Monoclinic Ge2SnC2 from first principles

The starting structure is that of Ge (Fd-3m), with 2/5 of the Ge replaced by C and 1/5 of the Ge replaced by Sn in one ordered arrangement.

Method
Structure relaxed by r2SCAN in the program VASP. Relaxed separately: PBEsol (VASP) and the machine-learned potential PET-OMAD-S.

Computing times, on virtual CPUs of a shared AMD EPYC server
Method | k-points | One run
r2SCAN (VASP) | 10×10×10 | not given
r2SCAN (GPAW) | 10×10×10 | 32 min on 8 CPUs
PBEsol (VASP) | 10×10×10 | not given
PET-OMAD-S | n/a | under 1 s on 1 CPU
One run is the wall time to compute the 10-atom cell from scratch, at fixed geometry with those k-points, plus any analysis of its bands, orbitals and charges, which differs between methods.

The formation energy's elemental references include diamond-cubic C. The density of states is a broadened average over interpolated bands, and can be 20% or more from the value at the Fermi level itself. A review of the runs doubts the density of states from r2SCAN (VASP) and PBEsol (VASP), as the k-mesh, or the interpolation on it, may be too coarse.

Structure
The crystal is monoclinic (C2/m). Its primitive cell in extended XYZ format, in Å:
10
Lattice="0 -3.0288 0 -8.0072 1.5144 -0.4061 -2.8373 1.5144 -6.2712" pbc="T T T"
C -1.821 0 -1.33
C -1.276 0 -2.729
C -9.568 0 -3.949
C -9.023 0 -5.348
Ge -6.992 0 -5.387
Ge -1.273 -1.514 -0.174
Ge -9.572 1.514 -6.504
Ge -3.853 0 -1.29
Sn -6.896 1.514 -2.95
Sn -3.949 -1.514 -3.728

Stability
At 0 K, PET-OMAD-S finds no imaginary vibration in a supercell of 40 atoms. In r2SCAN it is unstable against its elements.

Properties
Property | r2SCAN | PBEsol | PET-OMAD-S
Formation energy (eV/atom) | 0.710 | 0.611 | 0.605
Volume per atom (Å³) | 14.86 | 14.63 | 14.75
Bulk modulus (GPa) | n/a | n/a | 82
Density of states at E_F (states/eV per atom) | 0.23 | 0.28 | n/a

It has no band gap in r2SCAN.